Relaxed structures: Mg5NiO6

One point defect at a time was put into Mg5NiO6: O vacancy (site 1 of 2); Mg vacancy (site 1 of 3). The perfect cell has 36 atoms. Its lattice was held, and the atoms relaxed.

Mg5NiO6 (C2/m), spin-polarized, relaxed in optPBE-vdW (VASP):
{"group": "C2/m", "cell": {"a": 5.193, "b": 8.992, "c": 5.19, "beta": 109.47}, "sites": [["Mg", "2a", 0, 0, 0], ["Mg", "4g", 0, 0.3357, 0], ["Mg", "4h", 0, 0.167, 0.5], ["Ni", "2d", 0, 0.5, 0.5], ["O", "4i", 0.2475, 0, 0.7523], ["O", "8j", 0.2477, 0.1682, 0.2478]]}

A neutral O vacancy (site 1 of 2) in Mg5NiO6 (C2/m), 36-atom cell, spin-polarized, relaxed in r2SCAN (VASP):
35
Lattice="-0.8533 -4.4409 -4.8341 -0.8533 4.4409 -4.8341 6.8396 0 -4.8303" pbc="T T T"
O 5.141 -2.951 -10.869
O -0.004 0 -10.867
O 5.141 2.951 -10.869
Mg -1.696 0 -9.66
Mg 3.389 0 -9.651
Mg 0.861 -1.449 -9.648
Mg 0.861 1.449 -9.648
O 1.713 -2.95 -8.468
O 4.28 -1.479 -8.488
O 1.75 0 -8.486
O 4.28 1.479 -8.488
O 1.713 2.95 -8.468
Mg 5.127 -2.928 -7.28
Mg 2.545 -1.466 -7.257
Ni 5.136 0 -7.255
Mg 2.545 1.466 -7.257
Mg 5.127 2.928 -7.28
Mg 0.013 -2.951 -7.244
Mg 0.013 2.951 -7.244
Ni -0.165 0 -7.124
O 3.445 -2.952 -6.049
O 0.873 -1.503 -6.02
O 3.413 0 -6.04
O 0.873 1.503 -6.02
O 3.445 2.952 -6.049
Mg -0.821 -1.484 -4.827
Mg 4.275 -1.466 -4.844
Mg 1.712 0 -4.838
Mg -0.821 1.484 -4.827
Mg 4.275 1.466 -4.844
O -0.01 -2.946 -3.63
O 0.018 0 -3.63
O 5.145 0 -3.635
O -0.01 2.946 -3.63
Ni 3.425 0 -2.42

A neutral O vacancy (site 1 of 2) in Mg5NiO6 (C2/m), 36-atom cell, spin-polarized, relaxed in PBEsol (VASP):
35
Lattice="-0.8556 -4.4498 -4.8432 -0.8556 4.4498 -4.8432 6.8524 0 -4.8385" pbc="T T T"
O 3.44 0 -13.321
O 5.147 -2.96 -10.888
O -0.003 0 -10.891
O 5.147 2.96 -10.888
Mg 0.864 -1.445 -9.665
Mg -1.701 0 -9.677
Mg 3.398 0 -9.672
Mg 0.864 1.445 -9.665
O 1.717 -2.959 -8.483
O 4.293 -1.479 -8.506
O 1.764 0 -8.507
O 4.293 1.479 -8.506
O 1.717 2.959 -8.483
Mg 0.011 -2.956 -7.258
Mg 5.134 -2.931 -7.294
Mg 2.55 -1.468 -7.272
Ni 5.144 0 -7.267
Mg 2.55 1.468 -7.272
Mg 5.134 2.931 -7.294
Mg 0.011 2.956 -7.258
Ni -0.173 0 -7.132
O 3.45 -2.96 -6.065
O 3.423 0 -6.054
O 3.45 2.96 -6.065
O 0.869 -1.501 -6.031
O 0.869 1.501 -6.031
Mg 4.282 -1.464 -4.852
Mg 4.282 1.464 -4.852
Mg -0.824 -1.484 -4.835
Mg 1.713 0 -4.846
Mg -0.824 1.484 -4.835
O -0.007 -2.959 -3.632
O 0.011 0 -3.633
O -0.007 2.959 -3.632
Ni 3.43 0 -2.424

A neutral O vacancy (site 1 of 2) in Mg5NiO6 (C2/m), 36-atom cell, spin-polarized, relaxed in optPBE-vdW (VASP):
35
Lattice="-0.8642 -4.4962 -4.8935 -0.8642 4.4962 -4.8935 6.9247 0 -4.8893" pbc="T T T"
O 5.206 -2.983 -10.999
O -0.01 0 -10.996
O 5.206 2.983 -10.999
Mg 0.874 -1.457 -9.762
Mg -1.717 0 -9.777
Mg 3.437 0 -9.775
Mg 0.874 1.457 -9.762
O 1.732 -2.982 -8.574
O 4.336 -1.5 -8.603
O 1.795 0 -8.606
O 4.336 1.5 -8.603
O 1.732 2.982 -8.574
Mg 5.185 -2.956 -7.375
Mg 5.185 2.956 -7.375
Mg 0.014 -2.986 -7.332
Mg 2.573 -1.48 -7.349
Ni 5.2 0 -7.345
Mg 2.573 1.48 -7.349
Mg 0.014 2.986 -7.332
Ni -0.211 0 -7.179
O 3.496 -2.984 -6.127
O 0.885 -1.527 -6.087
O 3.45 0 -6.111
O 0.885 1.527 -6.087
O 3.496 2.984 -6.127
Mg -0.828 -1.503 -4.883
Mg 4.328 -1.481 -4.905
Mg 1.732 0 -4.897
Mg -0.828 1.503 -4.883
Mg 4.328 1.481 -4.905
O -0.014 -2.981 -3.673
O 0.022 0 -3.678
O 5.214 0 -3.682
O -0.014 2.981 -3.673
Ni 3.467 0 -2.45

A neutral Mg vacancy (site 1 of 3) in Mg5NiO6 (C2/m), 36-atom cell, spin-polarized, relaxed in r2SCAN (VASP):
{"group": "C2/m", "cell": {"a": 9.818, "b": 8.882, "c": 8.373, "beta": 115.22}, "sites": [["Mg", "4g", 0, 0.3282, 0], ["Mg", "4h", 0, 0.3326, 0.5], ["Mg", "4i", 0.1668, 0.5, 0.3314], ["Mg", "8j", 0.1639, 0.1625, 0.8397], ["Mg", "8j", 0.1656, 0.1613, 0.3265], ["Ni", "2c", 0, 0, 0.5], ["Ni", "4i", 0.1704, 0.5, 0.836], ["O", "4i", 0.0001, 0, 0.7233], ["O", "4i", 0.1654, 0.5, 0.5804], ["O", "4i", 0.1668, 0.5, 0.0843], ["O", "8j", 0.0002, 0.3337, 0.2484], ["O", "8j", 0.1631, 0.1633, 0.5789], ["O", "8j", 0.1788, 0.1718, 0.0925]]}

A neutral Mg vacancy (site 1 of 3) in Mg5NiO6 (C2/m), 36-atom cell, spin-polarized, relaxed in optPBE-vdW (VASP):
{"group": "C2/m", "cell": {"a": 9.938, "b": 8.992, "c": 8.477, "beta": 115.21}, "sites": [["Mg", "4g", 0, 0.3288, 0], ["Mg", "4h", 0, 0.3325, 0.5], ["Mg", "4i", 0.1669, 0.5, 0.3316], ["Mg", "8j", 0.1637, 0.1625, 0.8398], ["Mg", "8j", 0.1656, 0.1608, 0.3263], ["Ni", "2c", 0, 0, 0.5], ["Ni", "4i", 0.1708, 0.5, 0.8362], ["O", "4i", 0.0001, 0, 0.7243], ["O", "4i", 0.1653, 0.5, 0.5798], ["O", "4i", 0.1668, 0.5, 0.0848], ["O", "8j", 0.0004, 0.3335, 0.2483], ["O", "8j", 0.164, 0.1641, 0.5792], ["O", "8j", 0.1788, 0.172, 0.0925]]}
